Relaxed structures: SrRuO3

In SrRuO3 at 5 GPa, every Ru atom was replaced by Ti, Zr or Hf. Each began in the structure of SrRuO3, and the atoms and the lattice relaxed at 5 GPa within its symmetry.

SrTiO3 (Pm-3m), at 5 GPa, relaxed in PBE (GPAW):
{"group": "Pm-3m", "cell": {"a": 3.906}, "sites": [["O", "3d", 0, 0, 0.5], ["Sr", "1b", 0.5, 0.5, 0.5], ["Ti", "1a", 0, 0, 0]]}

SrZrO3 (Pm-3m), at 5 GPa, relaxed in PBE (GPAW):
{"group": "Pm-3m", "cell": {"a": 4.123}, "sites": [["O", "3d", 0, 0, 0.5], ["Sr", "1b", 0.5, 0.5, 0.5], ["Zr", "1a", 0, 0, 0]]}

SrHfO3 (Pm-3m), at 5 GPa, relaxed in PBE (GPAW):
{"group": "Pm-3m", "cell": {"a": 4.116}, "sites": [["Hf", "1a", 0, 0, 0], ["O", "3d", 0, 0, 0.5], ["Sr", "1b", 0.5, 0.5, 0.5]]}
